Computed properties of Hf3RhS6 (R-3)

The starting structure is a calculated one from the Alexandria database (agm002237622).

How was it computed?
The geometry is from r2SCAN (our DFT code, 500 eV cutoff) under symmetry constraints. Values from PBEsol (our DFT code) and the machine-learned potential MACE-MPA-0 follow a separate relaxation.

Computing times, on virtual CPUs of a shared AMD EPYC server
Method | k-points | One run
r2SCAN (our DFT code) | 6×6×6 | 69 s on 1 CPU
r2SCAN (VASP) | 6×6×6 | not given
PBEsol (our DFT code) | 6×6×6 | 44 s on 1 CPU
TM (VASP) | 6×6×6 | not given
r2SCAN+SOC (our DFT code) | 6×6×6 | 82 s on 2 CPUs
HSE06 (our DFT code) | 6×6×6 | 45 s on 8 CPUs
HSE03 (our DFT code) | 6×6×6 | 59 s on 8 CPUs
MACE-MPA-0 | n/a | under 1 s on 1 CPU
One run is the wall time to compute the 10-atom cell from scratch, at fixed geometry with those k-points, plus any analysis of its bands, orbitals and charges, which differs between methods.

The formation energy's elemental references include the S8 molecule. The density of states is a broadened average over interpolated bands, and can be 20% or more from the value at the Fermi level itself.

What does the calculation predict?
Property | r2SCAN | PBEsol | MACE-MPA-0
Formation energy (eV/atom) | −1.559 | −1.427 | −1.364
Volume per atom (Å³) | 19.46 | 18.55 | 19.51
Bulk modulus (GPa) | n/a | 82 | 81
Density of states at E_F (states/eV per atom) | 0.48 | 0.47 | n/a
Shear modulus (GPa) | n/a | 52 | 44

It has no band gap in r2SCAN, and the states at the Fermi level are mainly Hf d and Rh d. It has none in HSE06 or HSE03 either.

What is known of its stability?
At 0 K, PBEsol finds no imaginary vibration at the zone centre.

Where are the atoms?
The crystal is trigonal (R-3). Its primitive cell in JSON:
{"lattice_angstrom": [[3.0988, 1.7891, 5.8509], [-3.0988, 1.7891, 5.8509], [0.0, -3.5782, 5.8509]], "species": ["S", "S", "S", "S", "S", "S", "Rh", "Hf", "Hf", "Hf"], "fractional": [[0.5936, 0.9142, 0.2475], [0.4064, 0.0858, 0.7525], [0.9142, 0.2475, 0.5936], [0.0858, 0.7525, 0.4064], [0.2475, 0.5936, 0.9142], [0.7525, 0.4064, 0.0858], [0.0, 0.0, 0.0], [0.5, 0.5, 0.5], [0.8274, 0.8274, 0.8274], [0.1726, 0.1726, 0.1726]]}